Relaxed structures: SiO2

Films of SiO2 with (100) faces were cut to different thicknesses. Each has the bulk's composition, and bare surfaces. The in-plane lattice was held at the bulk's, and all atoms relaxed.

The (100) surface of SiO2 (P41212), 4.9 Å film, relaxed in LDA (VASP):
12
Lattice="4.9566 0 0 0 6.8853 0 0 0 16.7505" pbc="T T F"
O 1.891 0.446 7.31
O 4.369 1.275 7.31
O 1.39 3.166 7.357
O 3.868 5.441 7.357
Si 3.388 0.079 7.773
Si 0.91 1.642 7.773
Si 1.569 3.522 8.977
Si 4.047 5.085 8.977
O 1.088 1.998 9.393
O 3.065 3.889 9.441
O 0.587 4.717 9.441
O 3.567 6.609 9.393

The (100) surface of SiO2 (P41212), 7.4 Å film, relaxed in LDA (VASP):
18
Lattice="4.9566 0 0 0 6.8853 0 0 0 19.2116" pbc="T T F"
O 1.834 0.39 7.335
O 4.312 1.331 7.335
Si 3.258 0.356 8.092
Si 0.78 1.365 8.092
O 1.434 2.83 8.24
O 3.912 5.777 8.24
O 0.476 0.816 9.606
O 2.954 0.906 9.606
Si 1.939 3.553 9.606
O 3.556 3.669 9.606
O 1.077 4.937 9.606
Si 4.417 5.053 9.606
O 1.434 2.83 10.971
O 3.912 5.777 10.971
Si 3.258 0.356 11.119
Si 0.78 1.365 11.119
O 1.834 0.39 11.877
O 4.312 1.331 11.877
